Computed properties of ScInAl2C2S2 (Fmm2)

This crystal was modelled from InAlCSe (Pmm2; itself made from InAlSb2 by substitution) by replacing Se by S, then replacing 50% of the In by Sc in an ordered pattern.

Method
The geometry is from PBE (VASP, 520 eV cutoff) under symmetry constraints. Single-point runs followed with the hybrid PBE0 (VASP). Values from the machine-learned potential PET-OMAD-S follow a separate relaxation.

The PBE0 k-mesh misses a band edge, which was reached by a step of 0.40 eV along the PBE bands. The formation energy's elemental references include diamond-cubic C and the S8 molecule.

Structure
{"space_group": "Fmm2 (No. 42)", "abc_angstrom": [7.025, 7.326, 11.138], "angles": [90, 90, 90], "sites": [["C", "8c", 0, 0.2395, 0.1126], ["Al", "8b", 0.25, 0.25, 0.0278], ["S", "8d", 0.2492, 0, 0.3895], ["Sc", "4a", 0, 0, 0.2273], ["In", "4a", 0, 0, 0.7128]]}

Sc has 2 C at 2.17 and 2 S at 2.52 Å; Al has 2 C at 2.00 and 2 S at 2.39 Å; In has 2 C at 2.21 and 2 S at 2.64 Å.

Stability
At 0 K, PBE finds no imaginary vibration at the zone centre.

Properties
Property | Method and value
Band gap (eV) | PBE gives 0.89, PBE0 gives 2.38
Formation energy (eV/atom) | PBE gives −0.418, PET-OMAD-S gives −0.405
Volume per atom (Å³) | PBE gives 17.91, PET-OMAD-S gives 17.47
Mean static permittivity | PBE gives 14.0
Bulk modulus (GPa) | PBE gives 93, PET-OMAD-S gives 97
Harmonic-mean electron mass (m_e) | PBE gives 0.566

In PBE the gap is indirect; the valence edge is mainly C p and Sc d.

Computing times, on virtual CPUs of a shared server
Method | k-points | One run
PBE (VASP) | 5×5×5 | not given
rSCAN (GPAW) | 5×5×5 | 2.4 min on 6 CPUs
PBE0 (VASP) | 3×3×3 | not given
PET-OMAD-S | n/a | under 1 s on 1 CPU
One run is the wall time to compute the 8-atom cell from scratch, at fixed geometry with those k-points, plus any analysis of its bands, orbitals and charges, which differs between methods.